Relaxed structures: Co2AlSi2

Shear strain was applied to Co2AlSi2 between [11-20] and [0001]. The strain is the decrease of the right angle between them, in hundredths of a radian. Indices refer to the conventional cell of the ordered crystal (P-3m1). Only the atoms relaxed in the strained cells.

Co2AlSi2 (P-3m1), +1.12% shear strain between [11-20] and [0001], relaxed in PBE (VASP):
{"group": "P-1", "cell": {"a": 3.93, "b": 3.93, "c": 4.626, "alpha": 90.32, "beta": 90.32, "gamma": 120.0}, "sites": [["Al", "1a", 0, 0, 0], ["Co", "2i", 0.335, 0.6683, 0.1625], ["Si", "2i", 0.3316, 0.6649, 0.6522]]}

Co2AlSi2 (P-3m1), +2.25% shear strain between [11-20] and [0001], relaxed in PBE (VASP):
{"group": "P-1", "cell": {"a": 3.93, "b": 3.93, "c": 4.626, "alpha": 90.64, "beta": 90.64, "gamma": 120.0}, "sites": [["Al", "1a", 0, 0, 0], ["Co", "2i", 0.3366, 0.67, 0.1625], ["Si", "2i", 0.33, 0.663, 0.6523]]}

Co2AlSi2 (P-3m1), +3.38% shear strain between [11-20] and [0001], relaxed in PBE (VASP):
{"group": "P-1", "cell": {"a": 3.93, "b": 3.93, "c": 4.626, "alpha": 90.97, "beta": 90.97, "gamma": 119.99}, "sites": [["Al", "1a", 0, 0, 0], ["Co", "2i", 0.3382, 0.6717, 0.1626], ["Si", "2i", 0.3285, 0.661, 0.6524]]}
